Computed properties of Ru3SiO8 (Immm)

This crystal was derived from SiO2 (P42/mnm) by replacing 75% of the Si by Ru in an ordered pattern.

Method
Structure relaxed by PBEsol in the program VASP.

Computing times, on virtual CPUs of a shared Intel Xeon server
Method | k-points | One run
PBEsol (VASP) | 8×8×8 | 3.8 min on 6 CPUs
One run is the wall time to compute the 12-atom cell from scratch, at fixed geometry with those k-points, plus any analysis of its bands, orbitals and charges, which differs between methods.

PBEsol often misses the gap of magnetic compounds like this one. The density of states is a broadened average over interpolated bands, and can be 20% or more from the value at the Fermi level itself. Bulk Ru3SiO8 was computed with parallel spins. At its relaxed geometry under PBEsol, one antiparallel start ends about 25 meV per magnetic atom higher, and no other order was tried.

Structure
data_Ru3SiO8
_symmetry_space_group_name_H-M 'Immm'
_symmetry_Int_Tables_number 71
_cell_length_a 5.867
_cell_length_b 6.271
_cell_length_c 6.338
_cell_angle_alpha 90
_cell_angle_beta 90
_cell_angle_gamma 90
loop_
_atom_site_label
_atom_site_fract_x
_atom_site_fract_y
_atom_site_fract_z
O1 0 0 0.3012
O2 0 0.5 0.2175
O3 0.2672 0.1885 0
Ru1 0.2478 0.5 0
Ru2 0 0 0
Si1 0.5 0 0

Stability
Its PBEsol energy of mixing from SiO2 and RuO2 in the P42/mnm structure is +78 meV/atom.

Properties
Formation energy (eV/atom): PBEsol gives −1.494
Spin moment per atom (μB): PBEsol gives 0.11
Volume per atom (Å³): PBEsol gives 9.72
Density of states within 0.4 eV of E_F (states/eV per atom): PBEsol gives 0.59

It has no band gap in PBEsol, and the states at the Fermi level are mainly Ru d and O p.